Crystal record: NaAgH2S2 (Pm)

The starting structure is that of NaOH (P2_1/m), with O replaced by S and half of the Na replaced by Ag in one ordered arrangement.

We optimised the atoms and lattice with plane-wave r2SCAN in VASP, keeping the symmetry. We then ran G0W0@PBEsol (VASP) and the hybrid PBE0 (VASP) on the result. For comparison we relaxed it with PBEsol (VASP).

Computing times, on virtual CPUs of a shared Intel Xeon server
Method | k-points | One run
r2SCAN (VASP) | 7×6×5 | not given
r2SCAN (GPAW) | 7×6×5 | 90 s on 8 CPUs
PBEsol (VASP) | 7×6×5 | not given
SCAN (VASP) | 7×6×5 | not given
PBE0 (VASP) | 4×4×3 | not given
G0W0@PBEsol (VASP) | 3×3×2 | not given
One run is the wall time to compute the 6-atom cell from scratch, at fixed geometry with those k-points, plus any analysis of its bands, orbitals and charges, which differs between methods.

The G0W0@PBEsol gap is rough, as its k-mesh is coarse. The formation energy's elemental references include the S8 molecule.

data_NaAgH2S2
_symmetry_space_group_name_H-M 'Pm'
_symmetry_Int_Tables_number 6
_cell_length_a 3.916
_cell_length_b 4.484
_cell_length_c 6.086
_cell_angle_alpha 90
_cell_angle_beta 94.36
_cell_angle_gamma 90
loop_
_atom_site_label
_atom_site_fract_x
_atom_site_fract_y
_atom_site_fract_z
H1 0.1631 0 0.372
H2 0.072 0.5 0.6144
Na1 0.7433 0 0.7736
S1 0.2801 0.5 0.8016
S2 0.8271 0 0.305
Ag1 0.9144 0.5 0.1334

Property | r2SCAN | G0W0@PBEsol | PBEsol | PBE0
Band gap (eV) | 2.09 | 2.94 | 1.58 | 3.53
Formation energy (eV/atom) | −0.470 | n/a | −0.390 | n/a
Volume per atom (Å³) | 17.76 | n/a | 17.16 | n/a
Harmonic-mean electron mass (m_e) | 0.305 | n/a | 0.267 | n/a
Harmonic-mean hole mass (m_e) | 0.98 | n/a | 0.85 | n/a

In r2SCAN the gap is direct; the valence edge is mainly S p and Ag d; the conduction edge is mainly Ag s and S s. The machine-learned potential SevenNet-l3i5+D3(BJ) has no result, as it relaxes the crystal to another structure.